Relaxed structures from a DFT study of interstitial Ru in GaAs (F-43m)

They can include metastable forms and reference structures, such as a clean host or a free molecule. Learned potentials proposed many of the starting structures, and made any amorphous part.

A periodic cell (As27Ga27Ru, charge +2), relaxed in r2SCAN:
55
Lattice="-8.502 0 8.502 0 8.502 8.502 -8.502 8.502 0" pbc="T T T"
Ga -2.855 5.644 2.831
Ga -5.708 8.495 2.795
Ga -8.503 11.308 2.81
As -4.261 4.23 4.244
As -7.09 7.06 4.239
As -9.925 9.91 4.259
Ga -5.674 5.645 5.649
Ga -8.515 8.47 5.628
Ga -2.845 2.828 5.659
Ga -11.276 5.728 5.732
Ga -0.008 5.691 5.696
Ga -2.83 8.501 5.674
Ga -5.772 11.228 5.761
As -7.087 4.232 7.067
As -9.889 7.087 7.119
As -4.261 7.06 7.067
As -7.138 9.832 7.126
As -12.747 9.909 7.08
As -9.923 12.727 7.084
Ga -5.694 2.806 8.501
Ga -8.516 5.595 8.49
Ga -2.808 5.692 8.496
Ga -11.379 8.471 8.493
Ga -5.641 8.472 8.495
Ga -8.51 11.325 8.497
Ga -2.835 11.304 8.491
Ga -5.717 14.187 8.492
As -9.939 4.232 9.92
As -12.767 7.059 9.917
As -7.137 7.088 9.866
As -9.879 9.83 9.87
As -15.608 9.904 9.9
As -4.273 9.903 9.915
As -12.722 12.715 9.939
As -7.097 12.728 9.91
As -9.913 15.599 9.895
Ga -11.244 11.226 11.235
Ga -5.75 5.756 11.255
Ga -2.811 8.501 11.3
Ga -5.677 11.326 11.331
Ga -8.516 14.188 11.289
Ga -8.507 8.47 11.364
As -9.938 7.06 12.745
As -12.775 9.937 12.734
As -7.092 9.903 12.734
As -9.954 12.73 12.716
Ru -12.794 12.788 12.713
As -15.567 12.719 12.783
As -12.754 15.57 12.754
Ga -5.707 8.5 14.196
Ga -8.518 11.304 14.172
As -9.93 9.907 15.579
As -12.793 12.729 15.557
As -15.614 15.599 15.596
Ga -8.519 8.513 16.989

A periodic cell (As27Ga27Ru, charge +4), relaxed in r2SCAN with forces of up to 0.10 eV/Å left:
55
Lattice="-8.502 0 8.502 0 8.502 8.502 -8.502 8.502 0" pbc="T T T"
Ga -5.685 5.692 0.073
Ga -2.72 0.27 2.707
Ga -5.66 2.883 2.841
Ga -8.507 5.707 2.823
Ga -2.827 5.653 2.829
Ga -5.676 8.426 2.819
As -4.241 4.266 4.244
As -7.081 7.051 4.246
As -9.858 9.972 4.317
Ga -11.253 5.705 5.632
Ga -8.507 8.429 5.65
Ga -5.665 0.149 5.651
Ga -8.479 2.88 5.662
Ga -2.837 2.884 5.658
Ga -5.657 5.66 5.659
Ga -0.06 5.704 5.674
Ga -2.809 8.432 5.677
Ga -5.648 10.982 5.673
As -7.071 4.264 7.075
As -9.927 7.072 7.104
As -4.24 7.055 7.078
As -7.123 9.785 7.13
As -12.718 9.946 7.098
As -9.896 12.734 7.119
Ga -11.329 2.877 8.493
Ga -5.654 2.881 8.477
Ga -8.485 5.652 8.489
Ga -2.814 5.713 8.498
Ga -5.641 8.432 8.509
Ga -11.329 8.511 8.497
Ga -8.49 11.288 8.491
Ga -8.607 0.264 8.602
As -9.91 4.266 9.907
As -12.723 7.072 9.897
As -7.097 7.075 9.928
As -9.914 9.908 9.908
As -4.314 9.979 9.859
As -12.697 12.732 9.918
As -7.124 12.727 9.909
As -9.909 15.628 9.914
As -15.5 9.968 9.959
Ga -8.508 2.861 11.304
Ga -5.638 5.698 11.252
Ga -8.498 8.517 11.319
Ga -11.333 11.286 11.331
As -12.618 15.611 12.639
As -9.892 7.077 12.72
As -12.695 9.784 12.697
As -7.105 9.953 12.714
As -9.92 12.724 12.706
As -15.386 12.706 12.936
Ru -14.167 14.485 14.156
As -12.92 12.716 15.409
As -9.96 9.975 15.51
As -15.68 15.61 15.704

A periodic cell (As27Ga27Ru, net moment 2 μB), relaxed in r2SCAN:
55
Lattice="-8.502 0 8.502 0 8.502 8.502 -8.502 8.502 0" pbc="T T T"
Ga -2.835 5.665 2.837
Ga -11.326 8.503 2.828
Ga -5.675 8.502 2.83
Ga -8.502 11.326 2.835
As -4.251 4.246 4.254
As -7.083 7.08 4.251
As -9.919 9.916 4.256
Ga -11.294 5.72 5.716
Ga -5.668 5.666 5.67
Ga -14.178 8.503 5.679
Ga -8.502 8.494 5.653
Ga -2.831 8.502 5.673
Ga -11.334 11.334 5.671
Ga -5.722 11.293 5.722
Ga -8.502 14.176 5.682
As -7.08 4.241 7.083
As -9.892 7.096 7.115
As -4.246 7.079 7.085
As -12.75 9.916 7.086
As -7.102 9.886 7.109
As -9.915 12.748 7.089
Ga -8.505 0.01 8.501
Ga -8.501 5.634 8.506
Ga -11.354 8.493 8.505
Ga -5.648 8.492 8.506
Ga -14.171 11.325 8.501
Ga -8.501 11.342 8.505
Ga -2.835 11.328 8.506
Ga -11.321 14.176 8.501
Ga -5.683 14.178 8.506
As -9.924 4.24 9.928
As -12.757 7.08 9.925
As -7.107 7.095 9.899
As -15.588 9.918 9.919
As -9.897 9.886 9.904
As -4.251 9.916 9.925
As -7.087 12.749 9.921
As -12.75 12.76 9.888
As -9.912 15.595 9.915
Ga -5.708 5.716 11.294
Ga -11.285 11.292 11.283
Ga -5.671 11.333 11.337
Ga -8.503 14.177 11.326
Ga -8.5 8.492 11.357
As -9.921 7.079 12.76
As -12.755 9.896 12.753
As -7.083 9.916 12.755
As -15.616 12.76 12.756
Ru -12.754 12.771 12.754
As -9.892 12.762 12.752
As -12.752 15.617 12.755
Ga -8.503 11.328 14.172
As -9.92 9.921 15.588
As -12.757 12.762 15.621
As -15.594 15.595 15.595

A periodic cell (As27Ga27Ru, charge -2), relaxed in r2SCAN with forces of up to 0.12 eV/Å left:
55
Lattice="-8.502 0 8.502 0 8.502 8.502 -8.502 8.502 0" pbc="T T T"
Ga -5.677 2.852 2.838
Ga -2.927 0.031 2.916
As -7.111 7.066 4.214
As -4.224 4.258 4.253
As -9.915 9.956 4.258
Ga -5.686 5.651 5.641
Ga -8.513 8.498 5.648
Ga -11.269 11.391 5.706
As -9.91 7.037 7.042
As -12.708 9.902 7.005
As -7.076 9.921 7.044
As -7.094 4.21 7.061
As -4.276 7.077 7.067
As -9.865 12.841 7.106
As -15.297 7.696 7.707
Ga -14.217 11.195 8.43
Ga -11.404 2.93 8.479
Ga -8.501 5.646 8.495
Ga -2.892 5.619 8.491
Ga -11.369 8.434 8.453
Ga -5.684 8.509 8.49
Ga -8.499 11.332 8.48
Ga -5.736 14.125 8.463
Ga -0.295 8.534 8.586
As -12.762 12.612 9.806
As -9.914 4.257 9.94
As -12.733 6.996 9.908
As -7.056 7.05 9.906
As -9.887 9.834 9.856
As -15.683 9.93 9.942
As -4.272 9.946 9.911
As -7.092 12.743 9.919
As -10.081 15.536 10.001
Ga -14.202 8.441 11.228
Ga -14.113 14.049 11.227
Ga -8.475 8.464 11.348
Ga -11.317 11.251 11.255
Ga -8.527 14.144 11.302
Ga -11.277 5.711 11.384
Ga -16.948 11.42 11.409
As -12.741 9.814 12.638
As -7.041 9.89 12.741
As -9.87 12.642 12.677
As -12.733 15.428 12.711
As -9.838 7.072 12.84
As -15.481 12.828 12.807
Ga -14.122 11.242 14.049
Ga -11.346 8.486 14.133
Ga -11.237 14.076 14.09
Ga -8.487 11.269 14.15
Ga -14.174 16.963 14.155
Ga -16.818 14.405 14.445
Ru -14.46 14.563 14.564
As -12.767 12.746 15.414
As -10.023 9.975 15.573

A periodic cell (As27Ga27Ru, charge -1, net moment 1 μB), relaxed in r2SCAN with forces of up to 0.13 eV/Å left:
55
Lattice="-8.502 0 8.502 0 8.502 8.502 -8.502 8.502 0" pbc="T T T"
Ga -0.257 0.153 0.12
Ga -2.894 0.017 2.888
Ga -5.667 2.823 2.855
As -7.095 7.065 4.22
As -4.223 4.241 4.259
As -9.921 9.947 4.263
Ga -5.673 5.65 5.645
Ga -8.511 8.489 5.644
Ga -11.303 11.356 5.712
As -9.918 7.041 7.04
As -12.752 9.87 7.007
As -7.069 9.905 7.041
As -7.088 4.222 7.067
As -4.257 7.076 7.068
As -9.85 12.809 7.054
Ga -14.192 11.241 8.442
Ga -11.402 2.92 8.501
Ga -8.506 5.65 8.489
Ga -2.827 5.639 8.456
Ga -11.366 8.447 8.451
Ga -5.676 8.496 8.491
Ga -8.49 11.329 8.459
Ga -5.671 14.104 8.563
As -9.887 9.848 9.845
As -12.718 12.657 9.796
As -9.916 4.259 9.943
As -12.71 7.02 9.934
As -7.067 7.051 9.903
As -4.263 9.927 9.916
As -7.082 12.701 9.933
As -15.646 9.969 9.97
As -10.022 15.57 9.97
Ga -14.106 14.066 11.211
Ga -14.19 8.452 11.257
Ga -8.487 8.474 11.33
Ga -11.31 11.264 11.251
Ga -8.501 14.151 11.291
Ga -11.288 5.688 11.386
Ga -16.981 11.418 11.41
As -12.724 9.831 12.657
As -7.078 9.896 12.748
As -9.88 12.675 12.669
As -12.758 15.459 12.709
As -9.867 7.081 12.802
As -15.458 12.792 12.77
Ga -11.337 8.486 14.143
Ga -14.117 11.238 14.07
Ga -8.5 11.31 14.148
Ga -11.262 14.097 14.08
Ga -5.753 8.447 14.162
Ga -16.881 14.374 14.324
Ru -14.524 14.542 14.597
As -12.766 12.746 15.443
As -10.021 9.997 15.568
As -15.41 16.019 16.233

A periodic cell (As27Ga27Ru, charge +1, net moment 1 μB), relaxed in r2SCAN:
55
Lattice="-8.502 0 8.502 0 8.502 8.502 -8.502 8.502 0" pbc="T T T"
Ga -2.814 0.075 2.8
Ga -2.833 5.632 2.821
Ga -5.702 8.42 2.804
As -4.261 4.235 4.243
As -7.122 7.029 4.241
As -9.897 9.945 4.255
Ga -8.518 8.473 5.633
Ga -5.707 0.076 5.686
Ga -2.832 2.844 5.663
Ga -5.692 5.631 5.661
Ga -11.348 5.789 5.684
Ga -2.822 8.415 5.681
Ga -5.708 11.174 5.711
As -7.108 4.216 7.074
As -4.266 7.024 7.092
As -9.907 7.085 7.103
As -7.12 9.838 7.112
As -12.747 9.943 7.095
As -9.906 12.742 7.087
Ga -8.515 5.616 8.492
Ga -11.38 8.473 8.488
Ga -5.644 8.47 8.501
Ga -14.193 11.32 8.523
Ga -8.512 11.314 8.494
Ga -11.316 14.166 8.521
Ga -5.711 14.169 8.466
As -9.918 4.215 9.913
As -12.76 7.028 9.896
As -7.118 7.083 9.886
As -9.899 9.838 9.881
As -15.584 9.88 9.916
As -4.277 9.942 9.895
As -12.733 12.721 9.949
As -7.117 12.745 9.901
As -9.936 15.619 9.906
Ga -5.679 5.795 11.302
Ga -11.317 11.174 11.278
Ga -16.957 11.323 11.321
Ga -5.691 11.347 11.322
Ga -8.563 14.17 11.297
Ga -8.506 8.472 11.358
As -9.901 7.025 12.747
As -12.763 9.786 12.746
As -7.125 9.946 12.733
As -10.005 12.729 12.71
Ru -12.775 12.772 12.731
As -12.764 15.718 12.745
As -15.523 12.719 12.782
Ga -8.571 11.326 14.164
Ga -16.962 14.169 14.192
As -12.794 12.729 15.54
As -9.948 9.884 15.569
As -15.591 15.621 15.582
Ga -8.516 8.51 16.992
Ga -11.339 11.321 16.966

A periodic cell (As27Ga27Ru, charge +1, net moment 3 μB), relaxed in r2SCAN with forces of up to 0.13 eV/Å left:
55
Lattice="-8.502 0 8.502 0 8.502 8.502 -8.502 8.502 0" pbc="T T T"
Ga -0.03 2.807 2.813
Ga -8.489 5.686 2.801
Ga -2.85 5.659 2.829
As -4.262 4.241 4.242
As -7.081 7.083 4.244
As -9.937 9.905 4.246
Ga -8.54 8.463 5.63
Ga -2.852 2.822 5.653
Ga -11.33 5.677 5.674
Ga -5.674 5.659 5.656
Ga -0.034 5.685 5.684
Ga -5.834 11.317 5.806
As -7.085 4.24 7.069
As -9.921 7.051 7.088
As -4.258 7.081 7.064
As -7.146 9.817 7.129
As -12.76 9.905 7.07
As -9.932 12.73 7.074
Ga -5.689 2.808 8.477
Ga -8.514 5.62 8.493
Ga -2.818 5.685 8.472
Ga -11.377 8.463 8.47
Ga -5.647 8.462 8.52
Ga -0.013 8.499 8.492
Ga -8.514 11.344 8.493
Ga -2.836 11.311 8.508
Ga -5.704 14.188 8.513
As -9.94 4.239 9.919
As -12.766 7.082 9.924
As -7.104 7.051 9.901
As -9.877 9.818 9.863
As -15.607 9.917 9.901
As -4.264 9.906 9.919
As -12.741 12.736 9.857
As -7.093 12.732 9.912
As -9.921 15.586 9.905
Ga -11.193 11.32 11.18
Ga -5.695 5.674 11.312
Ga -14.191 8.521 11.318
Ga -2.83 8.494 11.312
Ga -5.674 11.326 11.331
Ga -8.486 8.462 11.359
As -9.944 7.081 12.745
As -7.086 9.906 12.742
As -12.765 9.951 12.743
Ru -12.767 12.564 12.742
As -9.87 12.739 12.727
As -12.764 15.602 12.744
As -15.656 12.737 12.762
Ga -11.341 8.521 14.167
Ga -5.694 8.494 14.177
Ga -8.493 11.311 14.174
As -9.922 9.919 15.585
As -12.786 12.736 15.631
As -15.606 15.586 15.585

A periodic cell (As27Ga27Ru, charge +3, net moment 1 μB), relaxed in r2SCAN with forces of up to 0.13 eV/Å left:
55
Lattice="-8.502 0 8.502 0 8.502 8.502 -8.502 8.502 0" pbc="T T T"
Ga -5.69 5.666 0.076
Ga -2.724 0.242 2.716
Ga -5.664 2.869 2.847
Ga -8.498 5.687 2.824
Ga -2.832 5.666 2.836
Ga -5.67 8.443 2.821
As -4.242 4.261 4.247
As -7.079 7.058 4.242
As -9.859 9.973 4.306
Ga -5.668 0.133 5.648
Ga -11.25 5.664 5.634
Ga -8.477 2.872 5.656
Ga -2.84 2.872 5.666
Ga -5.657 5.666 5.66
Ga -0.063 5.678 5.685
Ga -8.501 8.441 5.652
Ga -2.813 8.445 5.674
Ga -5.646 11.054 5.671
As -7.07 4.261 7.074
As -9.924 7.068 7.089
As -4.237 7.06 7.081
As -7.11 9.813 7.118
As -12.728 9.927 7.091
As -9.909 12.732 7.116
Ga -11.338 2.888 8.49
Ga -5.651 2.872 8.476
Ga -8.482 5.663 8.485
Ga -2.817 5.693 8.499
Ga -5.643 8.444 8.507
Ga -11.33 8.495 8.492
Ga -8.49 11.299 8.494
Ga -8.604 0.243 8.593
As -9.914 4.279 9.906
As -12.734 7.071 9.899
As -7.087 7.073 9.926
As -9.913 9.902 9.904
As -4.301 9.976 9.866
As -12.704 12.731 9.909
As -7.114 12.724 9.922
As -9.907 15.617 9.914
As -15.514 9.97 9.956
Ga -8.506 2.878 11.307
Ga -5.632 5.677 11.252
Ga -8.499 8.501 11.321
Ga -11.324 11.299 11.325
As -12.6 15.594 12.633
As -9.894 7.074 12.734
As -12.7 9.814 12.706
As -7.102 9.934 12.722
As -9.904 12.726 12.707
As -15.417 12.726 12.909
Ru -14.186 14.532 14.137
As -12.894 12.752 15.429
As -9.959 9.98 15.519
As -15.689 15.597 15.723

A periodic cell (As27Ga27Ru, charge +3, net moment 3 μB), relaxed in r2SCAN:
55
Lattice="-8.502 0 8.502 0 8.502 8.502 -8.502 8.502 0" pbc="T T T"
Ga -0.093 0.176 0.085
Ga -5.687 5.692 0.106
Ga -2.734 0.174 2.726
Ga -5.653 2.848 2.849
Ga -8.479 5.685 2.842
Ga -2.838 5.67 2.843
Ga -5.665 8.49 2.842
As -4.247 4.254 4.25
As -7.069 7.08 4.249
As -9.88 9.944 4.282
Ga -11.217 5.688 5.64
Ga -5.661 0.061 5.655
Ga -8.471 2.849 5.665
Ga -2.847 2.849 5.653
Ga -5.658 5.67 5.659
Ga -0.094 5.694 5.686
Ga -8.477 8.488 5.654
Ga -2.838 8.49 5.665
Ga -5.656 11.228 5.663
As -7.068 4.253 7.07
As -9.894 7.099 7.095
As -4.245 7.079 7.069
As -12.736 9.902 7.085
As -7.091 9.898 7.096
As -9.927 12.724 7.1
Ga -11.295 2.852 8.53
Ga -5.663 2.851 8.472
Ga -8.476 5.667 8.479
Ga -2.838 5.688 8.48
Ga -11.32 8.506 8.501
Ga -5.649 8.487 8.478
Ga -8.496 11.328 8.499
As -9.914 4.291 9.907
As -12.728 7.099 9.928
As -7.089 7.1 9.897
As -15.539 9.944 9.939
As -9.909 9.917 9.909
As -4.279 9.948 9.881
As -12.72 12.725 9.895
As -7.097 12.723 9.934
As -9.908 15.568 9.913
Ga -5.633 5.696 11.222
Ga -8.542 2.847 11.276
Ga -8.5 8.509 11.319
Ga -11.319 11.327 11.323
As -9.919 7.1 12.731
As -12.725 9.901 12.728
As -7.084 9.905 12.736
As -9.89 12.724 12.725
As -12.632 15.574 12.657
As -15.556 12.721 12.768
Ru -14.177 14.322 14.148
As -9.94 9.95 15.54
As -12.767 12.743 15.558
As -15.669 15.578 15.689

A periodic cell (As27Ga27Ru, charge -1, net moment 1 μB), relaxed in r2SCAN with forces of up to 0.14 eV/Å left:
55
Lattice="-8.502 0 8.502 0 8.502 8.502 -8.502 8.502 0" pbc="T T T"
Ga -5.536 2.903 2.927
Ga -11.282 8.491 2.858
Ga -5.725 8.476 2.861
Ga -8.504 11.35 2.861
As -4.173 4.286 4.326
As -7.124 7.05 4.286
As -9.879 9.905 4.293
Ga -5.681 5.66 5.688
Ga -8.492 8.496 5.745
Ga -11.294 11.313 5.72
Ga -5.719 11.328 5.732
Ga -8.518 14.157 5.684
As -4.137 7.003 7.046
As -7.141 4.276 7.081
As -9.984 7.103 7.111
As -12.825 9.927 7.059
As -7.053 9.889 7.148
As -9.85 12.68 7.158
Ga -5.445 8.432 8.417
Ga -11.309 2.852 8.512
Ga -5.721 2.852 8.489
Ga -8.52 5.729 8.523
Ga -11.499 8.458 8.491
Ga -11.283 14.106 8.54
Ga -5.722 14.116 8.522
Ga -8.509 16.988 8.502
Ga -8.594 11.164 8.667
Ru -6.745 9.941 9.823
As -9.904 4.275 9.935
As -12.833 7.035 9.945
As -7.078 7.169 9.875
As -15.607 9.917 9.928
As -12.835 12.796 9.915
As -9.89 15.554 9.941
As -10.241 9.921 9.952
As -4.12 9.948 9.967
As -7.079 12.696 9.96
Ga -8.565 8.654 11.207
Ga -11.31 5.702 11.346
Ga -5.731 5.74 11.323
Ga -11.537 11.353 11.39
Ga -8.517 14.1 11.362
As -9.859 7.124 12.718
As -7.102 9.975 12.734
As -12.767 15.608 12.743
As -12.842 9.892 12.819
As -10.011 12.738 12.752
As -15.583 12.768 12.772
Ga -11.297 8.507 14.133
Ga -5.722 8.511 14.126
Ga -8.549 11.347 14.147
Ga -11.383 14.182 14.183
As -9.92 9.916 15.591
As -12.767 12.746 15.61
As -15.589 15.578 15.59

A periodic cell (As27Ga27Ru, charge -1, net moment 1 μB), relaxed in r2SCAN with forces of up to 0.19 eV/Å left:
55
Lattice="-8.502 0 8.502 0 8.502 8.502 -8.502 8.502 0" pbc="T T T"
Ga -5.742 8.398 2.816
Ga -2.849 0.098 2.857
Ga -2.842 5.637 2.862
Ga -8.495 11.342 2.86
As -7.171 6.97 4.197
As -4.251 4.209 4.275
As -9.913 9.944 4.295
Ga -8.527 8.424 5.639
Ga -5.675 0.014 5.66
Ga -5.697 5.637 5.663
Ga -2.823 8.407 5.72
Ga -11.325 11.338 5.734
Ga -5.7 11.292 5.7
Ga -8.498 14.139 5.755
As -7.114 4.202 7.065
As -9.946 7.032 7.065
As -4.235 6.987 7.131
As -7.073 9.806 7.076
As -12.756 9.9 7.107
As -9.9 12.708 7.166
Ga -8.475 0.112 8.477
Ga -8.508 5.636 8.486
Ga -5.65 8.425 8.523
Ga -11.335 8.458 8.498
Ga -8.426 11.19 8.502
Ga -14.157 11.347 8.509
Ga -11.27 14.211 8.639
As -9.927 4.229 9.926
As -12.752 7.046 9.924
As -7.086 7.029 9.93
As -9.94 9.803 9.942
As -15.561 9.945 9.941
As -4.28 9.933 9.901
As -7.065 12.73 9.88
As -9.917 15.794 9.905
Ru -10.141 12.39 9.954
As -12.782 12.718 9.965
Ga -8.649 14.129 11.171
Ga -8.512 8.438 11.339
Ga -5.686 11.333 11.334
Ga -11.528 11.095 11.448
Ga -14.159 14.147 11.361
As -7.106 9.902 12.73
As -10.012 12.704 12.674
As -12.756 15.618 12.736
As -9.904 7.025 12.793
As -12.859 9.747 12.843
As -15.584 12.744 12.8
Ga -8.549 11.351 14.089
Ga -11.354 14.147 14.107
As -9.938 9.94 15.543
As -12.767 12.745 15.556
As -15.581 15.619 15.606
Ga -11.351 11.338 16.984
Ga -14.165 14.161 16.988

A periodic cell (As64Ga64Ru, charge +2), relaxed in r2SCAN with forces of up to 0.13 eV/Å left:
129
Lattice="-11.336 0 11.336 0 11.336 11.336 -11.336 11.336 0" pbc="T T T"
Ga -0.018 0.027 0.015
Ga -2.824 2.833 0.01
Ga -2.82 0.027 2.816
Ga -5.661 2.846 2.833
Ga -0.016 2.832 2.819
Ga -8.502 5.679 2.84
Ga -2.838 5.668 2.835
Ga -11.337 8.518 2.833
Ga -5.674 8.508 2.845
Ga -8.512 11.344 2.835
As -9.921 9.927 4.249
As -12.753 12.764 4.25
As -4.252 4.259 4.251
As -7.088 7.091 4.255
Ga -5.642 0.007 5.64
Ga -14.173 8.536 5.64
Ga -2.834 2.845 5.66
Ga -8.501 2.854 5.668
Ga -11.33 5.679 5.668
Ga -5.669 5.676 5.667
Ga -8.505 8.511 5.666
Ga -2.847 8.509 5.671
Ga -11.335 11.344 5.658
Ga -5.673 11.336 5.67
As -7.086 4.264 7.084
As -9.915 7.091 7.082
As -4.257 7.092 7.086
As -12.752 9.921 7.085
As -7.086 9.921 7.083
As -15.595 12.764 7.086
As -9.914 12.761 7.085
As -12.753 15.603 7.086
Ga -8.53 0.007 8.528
Ga -11.337 2.846 8.509
Ga -5.67 2.854 8.5
Ga -14.179 5.657 8.521
Ga -8.503 5.675 8.501
Ga -2.842 5.68 8.499
Ga -11.326 8.508 8.496
Ga -5.668 8.511 8.502
Ga -8.5 11.336 8.496
Ga -2.838 11.344 8.509
Ga -14.155 11.36 8.481
Ga -11.359 14.155 8.484
Ga -16.917 8.599 8.589
Ga -8.598 16.922 8.597
As -9.919 4.259 9.918
As -12.752 7.096 9.908
As -7.084 7.091 9.912
As -9.922 9.931 9.919
As -4.251 9.927 9.919
As -18.42 12.765 9.911
As -12.758 12.756 9.921
As -7.089 12.762 9.91
As -15.584 15.595 9.921
As -12.753 18.428 9.912
As -15.534 9.976 9.973
As -9.976 15.532 9.976
Ga -8.51 2.845 11.336
Ga -16.984 5.656 11.327
Ga -11.335 5.668 11.332
Ga -5.67 5.68 11.328
Ga -19.866 8.537 11.334
Ga -8.498 8.509 11.323
Ga -2.835 8.518 11.335
Ga -11.336 11.342 11.334
Ga -5.661 11.344 11.331
Ga -14.173 14.179 11.333
Ga -14.15 8.489 11.356
Ga -17.026 11.361 11.351
Ga -8.486 14.154 11.359
Ga -11.356 17.028 11.354
As -9.91 7.096 12.749
As -7.087 9.921 12.75
As -15.585 12.756 12.748
As -4.253 12.764 12.749
As -12.756 4.261 12.75
As -15.597 7.096 12.754
As -18.421 9.921 12.754
As -12.753 9.929 12.752
As -21.256 12.764 12.753
As -9.923 12.755 12.757
As -18.42 15.603 12.752
As -12.753 15.591 12.752
As -7.088 15.603 12.751
As -15.593 18.427 12.752
As -9.916 18.427 12.753
As -12.754 21.263 12.752
Ga -11.357 8.487 14.148
Ga -17.023 14.155 14.146
Ga -14.152 17.028 14.15
Ga -8.526 5.655 14.176
Ga -5.644 8.536 14.173
Ga -14.172 11.341 14.17
Ga -8.481 11.361 14.152
Ga -11.335 14.179 14.171
As -9.973 9.976 15.533
As -15.53 15.531 15.53
As -12.757 7.096 15.595
As -15.586 9.931 15.583
As -18.42 12.761 15.591
As -12.748 12.755 15.583
As -7.087 12.765 15.593
As -21.271 15.58 15.571
As -9.924 15.595 15.582
As -18.411 18.424 15.619
As -12.753 18.427 15.59
As -15.569 21.282 15.566
Ga -8.588 8.608 16.918
Ga -16.908 16.921 16.907
Ga -11.329 5.655 16.979
Ga -11.353 11.361 17.026
Ga -19.862 14.183 16.98
Ga -14.146 14.153 17.02
As -12.756 9.921 18.419
As -15.595 12.762 18.417
As -9.912 12.765 18.419
As -18.426 15.636 18.415
As -12.755 15.603 18.418
As -21.223 18.424 18.431
As -15.62 18.432 18.407
Ru -18.434 18.455 18.407
As -18.416 21.241 18.425
Ga -11.332 8.537 19.862
Ga -16.986 14.187 19.856
As -18.434 18.432 21.222
As -12.757 12.764 21.252
As -15.576 15.582 21.265
As -21.276 21.283 21.273

A periodic cell (As64Ga64Ru, net moment 2 μB), relaxed in r2SCAN:
129
Lattice="-11.336 0 11.336 0 11.336 11.336 -11.336 11.336 0" pbc="T T T"
Ga -0.005 0.007 0.004
Ga -2.83 2.833 0.003
Ga -5.662 5.662 0
Ga -8.512 8.513 0.003
Ga -2.83 0.007 2.829
Ga -5.668 2.837 2.834
Ga -0.004 2.833 2.829
Ga -8.501 5.67 2.833
Ga -2.836 5.669 2.835
Ga -11.336 8.505 2.834
Ga -5.669 8.502 2.832
Ga -8.504 11.337 2.835
As -4.252 4.253 4.253
As -7.085 7.086 4.25
As -9.918 9.919 4.252
As -12.753 12.755 4.252
Ga -5.659 0.005 5.659
Ga -8.501 2.833 5.669
Ga -2.834 2.836 5.668
Ga -11.338 5.67 5.669
Ga -5.669 5.67 5.668
Ga -0.001 5.661 5.661
Ga -14.168 8.513 5.658
Ga -8.502 8.502 5.668
Ga -2.832 8.501 5.669
Ga -11.335 11.337 5.666
Ga -5.67 11.339 5.669
Ga -8.51 14.172 5.66
As -7.085 4.252 7.084
As -9.919 7.086 7.085
As -4.25 7.086 7.084
As -12.749 9.92 7.081
As -7.085 9.92 7.085
As -15.585 12.757 7.083
As -9.919 12.751 7.08
As -12.755 15.587 7.083
Ga -8.511 0.005 8.51
Ga -11.336 2.837 8.502
Ga -5.669 2.834 8.5
Ga -14.17 5.662 8.508
Ga -8.501 5.67 8.501
Ga -2.833 5.67 8.501
Ga -11.338 8.501 8.501
Ga -5.669 8.502 8.501
Ga -0.002 8.512 8.511
Ga -14.157 11.348 8.492
Ga -8.501 11.339 8.5
Ga -2.835 11.337 8.503
Ga -11.345 14.16 8.492
Ga -5.661 14.172 8.509
Ga -16.954 8.556 8.553
Ga -8.552 16.957 8.551
As -9.917 4.253 9.917
As -12.752 7.082 9.919
As -7.085 7.086 9.919
As -9.913 9.914 9.913
As -4.252 9.918 9.917
As -15.557 9.953 9.949
As -18.423 12.757 9.92
As -12.751 12.754 9.926
As -7.08 12.752 9.918
As -15.591 15.592 9.914
As -9.951 15.56 9.949
As -12.756 18.425 9.919
Ga -8.502 2.836 11.335
Ga -11.335 5.669 11.333
Ga -5.669 5.67 11.336
Ga -14.16 8.494 11.346
Ga -8.501 8.502 11.338
Ga -2.834 8.504 11.335
Ga -17.014 11.348 11.349
Ga -11.33 11.33 11.33
Ga -5.666 11.336 11.334
Ga -14.175 14.176 11.331
Ga -8.493 14.161 11.344
Ga -11.348 17.016 11.348
As -7.081 9.921 12.749
As -15.586 18.425 12.749
As -12.753 4.255 12.752
As -15.587 7.082 12.753
As -9.92 7.082 12.751
As -18.425 9.92 12.756
As -12.753 9.926 12.752
As -21.253 12.755 12.752
As -15.579 12.754 12.754
As -9.925 12.755 12.751
As -4.253 12.755 12.752
As -18.423 15.587 12.751
As -12.753 15.58 12.753
As -7.083 15.587 12.754
As -9.92 18.426 12.757
As -12.753 21.255 12.752
Ga -8.509 5.662 14.168
Ga -11.346 8.494 14.159
Ga -5.658 8.512 14.166
Ga -14.175 11.33 14.176
Ga -8.492 11.348 14.157
Ga -17.014 14.16 14.161
Ga -11.33 14.175 14.175
Ga -14.158 17.016 14.158
As -12.754 7.082 15.586
As -15.592 9.914 15.592
As -9.949 9.952 15.557
As -18.426 12.752 15.587
As -12.755 12.755 15.58
As -7.082 12.757 15.585
As -21.261 15.584 15.58
As -15.556 15.56 15.555
As -9.914 15.592 15.592
As -18.418 18.423 15.554
As -12.75 18.426 15.586
As -15.581 21.264 15.58
Ga -8.552 8.556 16.952
Ga -11.349 11.348 17.013
Ga -14.162 14.161 17.013
Ga -16.954 16.957 16.952
As -12.756 9.921 18.425
As -15.588 12.752 18.425
As -9.921 12.757 18.423
As -18.421 15.56 18.419
As -12.751 15.587 18.423
As -21.286 18.423 18.422
Ru -18.421 18.434 18.419
As -15.556 18.424 18.418
As -18.42 21.29 18.421
As -12.754 12.755 21.253
As -15.581 15.584 21.26
As -18.423 18.424 21.286
As -21.261 21.264 21.26
